Relaxed structures: Na3AlP2

Biaxial strain was applied to Na3AlP2 in the (001) plane. Positive strain is tensile. The atoms and the rest of the lattice relaxed, so that the only stress is the imposed one.

Na3AlP2 (C2/c), relaxed in r2SCAN (VASP):
{"group": "C2/c", "cell": {"a": 9.018, "b": 13.165, "c": 5.989, "beta": 131.6}, "sites": [["Al", "4e", 0, 0, 0.75], ["Na", "4e", 0, 0.4999, 0.75], ["Na", "8f", 0.1893, 0.1902, 0.1893], ["P", "8f", 0.1977, 0.1014, 0.6977]]}

Na3AlP2 (started in C2/c), relaxed in PBEsol (VASP) (doubtful: it relaxed to a cell whose proportions differ from the given one's by over 8%):
{"group": "Ibam", "cell": {"a": 6.714, "b": 13.185, "c": 5.992}, "sites": [["Al", "4a", 0, 0, 0.25], ["Na", "4b", 0, 0.5, 0.25], ["Na", "8j", 0.1907, 0.1906, 0.5], ["P", "8j", 0.1982, 0.102, 0]]}

Na3AlP2 (C2/c), -1.5% biaxial strain in the (001) plane, relaxed in r2SCAN (VASP):
{"group": "Ibam", "cell": {"a": 6.641, "b": 12.975, "c": 6.053}, "sites": [["Al", "4b", 0, 0.5, 0.25], ["Na", "4a", 0, 0, 0.25], ["Na", "8j", 0.199, 0.3118, 0], ["P", "8j", 0.1986, 0.3982, 0.5]]}

Na3AlP2 (C2/c), -1.5% biaxial strain in the (001) plane, relaxed in PBEsol (VASP) (doubtful: it relaxed to a cell whose proportions differ from the given one's by over 8%):
{"group": "Ibam", "cell": {"a": 6.623, "b": 12.981, "c": 6.058}, "sites": [["Al", "4a", 0, 0, 0.25], ["Na", "4b", 0, 0.5, 0.25], ["Na", "8j", 0.1991, 0.1883, 0.5], ["P", "8j", 0.1991, 0.1023, 0]]}

Na3AlP2 (C2/c), -3% biaxial strain in the (001) plane, relaxed in r2SCAN (VASP):
{"group": "C2/c", "cell": {"a": 8.959, "b": 12.778, "c": 6.123, "beta": 133.11}, "sites": [["Al", "4e", 0, 0, 0.75], ["Na", "4e", 0, 0.5, 0.75], ["Na", "8f", 0.2078, 0.1855, 0.2078], ["P", "8f", 0.1999, 0.1021, 0.6999]]}

Na3AlP2 (C2/c), -3% biaxial strain in the (001) plane, relaxed in PBEsol (VASP) (doubtful: it relaxed to a cell whose proportions differ from the given one's by over 8%):
{"group": "C2/c", "cell": {"a": 8.949, "b": 12.783, "c": 6.13, "beta": 133.22}, "sites": [["Al", "4e", 0, 0, 0.75], ["Na", "4e", 0, 0.5, 0.75], ["Na", "8f", 0.2091, 0.1858, 0.2092], ["P", "8f", 0.2002, 0.1027, 0.7001]]}

Na3AlP2 (C2/c), -4.5% biaxial strain in the (001) plane, relaxed in r2SCAN (VASP):
{"group": "Ibam", "cell": {"a": 6.439, "b": 12.58, "c": 6.192}, "sites": [["Al", "4a", 0, 0, 0.25], ["Na", "4b", 0, 0.5, 0.25], ["Na", "8j", 0.2205, 0.1826, 0.5], ["P", "8j", 0.201, 0.1024, 0]]}

Na3AlP2 (C2/c), -4.5% biaxial strain in the (001) plane, relaxed in PBEsol (VASP) (doubtful: it relaxed to a cell whose proportions differ from the given one's by over 8%):
{"group": "Ibam", "cell": {"a": 6.421, "b": 12.586, "c": 6.206}, "sites": [["Al", "4b", 0, 0.5, 0.25], ["Na", "4a", 0, 0, 0.25], ["Na", "8j", 0.2197, 0.3168, 0], ["P", "8j", 0.2013, 0.3971, 0.5]]}

Na3AlP2 (C2/c), -4.5% biaxial strain in the (001) plane, other dimensions held, relaxed in r2SCAN (VASP):
{"group": "C2/c", "cell": {"a": 8.792, "b": 12.58, "c": 5.986, "beta": 132.91}, "sites": [["Al", "4e", 0, 0, 0.75], ["Na", "4e", 0, 0.4999, 0.25], ["Na", "8f", 0.2171, 0.1825, 0.2174], ["P", "8f", 0.2024, 0.1045, 0.7024]]}

Na3AlP2 (C2/c), -4.5% biaxial strain in the (001) plane, other dimensions held, relaxed in PBEsol (VASP) (doubtful: it relaxed to a cell whose proportions differ from the given one's by over 8%):
{"group": "Ibam", "cell": {"a": 6.421, "b": 12.586, "c": 5.992}, "sites": [["Al", "4a", 0, 0, 0.25], ["Na", "4b", 0, 0.5, 0.25], ["Na", "8j", 0.2208, 0.1824, 0.5], ["P", "8j", 0.2026, 0.1053, 0]]}
